Crystal record: V7Fe2Au2Ga (Pmmm)

The starting structure is that of V9Au2Al (Pmmm), with the V on one of its sites replaced by Fe, and Al replaced by Ga.

Method
VASP relaxed the atoms and the lattice in PBE, with PBE PAW potentials (V_pv, Fe_pv, Ga_d, Au), a 520 eV cutoff, Gaussian smearing of 0.1 eV and 6×6×2 k-points along the computed cell's own vectors. The spins are collinear and spin–orbit coupling is left out, so no moment has an orbital part. An atom's moment is the part within a sphere round it, so the atoms' moments needn't add up to the cell's. In a test, such moments on V to Ni lay typically 0.2 to 0.4 μB from measured ordered moments. In a test, a search of spin orders like the one below ended with antiparallel spins for three in four known antiferromagnets, and with parallel ones for seven in eight ferromagnets.

Computing times, on virtual CPUs of a shared server
Method | k-points | Work | Runs | Total CPU time
PBE (VASP) | 6×6×2 | 1 cell of 24 atoms, relaxed | 4 | 14 h
A total includes any relaxation, mostly from another method's geometry, and further runs for band edges, spin states, other properties or references, whose cells and meshes can differ.

The PBE formation energy is against the pure elements, each relaxed by the same method, and has no fitted corrections. In a test on known compounds, such values lay typically 0.05 eV per atom from measured enthalpies, and over 0.18 in one case of ten. It doesn't show whether the crystal is stable against other compounds.

Results
Net spin moment of the 24-atom cell: PBE gives 3.04 μB
Formation energy: PBE gives −0.075 eV/atom
Volume: PBE gives 13.80 Å³ per atom

In PBE the state given has antiparallel spins that don't cancel, and no gap or one of under 0.1 eV. Its spins started with sizes of 2.5 μB on V and 3 μB on Fe. The crystal was first relaxed from a start with parallel spins, and two other patterns of signs were then tried at that geometry. The first state is the one given. The nearest other had antiparallel spins that cancel, and lay 40 meV per atom of Fe or V above it. An order that wasn't tried may lie lower. The relaxation kept the symmetry of the atoms and their starting spins. Any distortions of under 0.02 Å were then averaged out.

Structure
The crystal is orthorhombic, Pmmm (No. 47), with a = 4.771 Å, b = 4.847 Å, c = 14.324 Å. These and the sites are of the conventional cell, and the computed one has 24 atoms.

Element | Site | Position | Spin moment in PBE (μB)
V | 2s | 1/2, 0, 0.0825 | −0.47
V | 2s | 1/2, 0, 0.2479 | −0.47
V | 2s | 1/2, 0, 0.4176 | 0.04
V | 4x | 0.2508, 1/2, 0.3257 | −0.31
V | 2k | 0.2542, 1/2, 0 | −0.44
V | 2n | 0, 0.2489, 1/2 | 0.01
Fe | 4u | 0, 0.2543, 0.1654 | 1.97
Ga | 2t | 1/2, 1/2, 0.1635 | −0.02
Au | 1h | 1/2, 1/2, 1/2 | 0.00
Au | 2q | 0, 0, 0.3318 | −0.01
Au | 1a | 0, 0, 0 | −0.03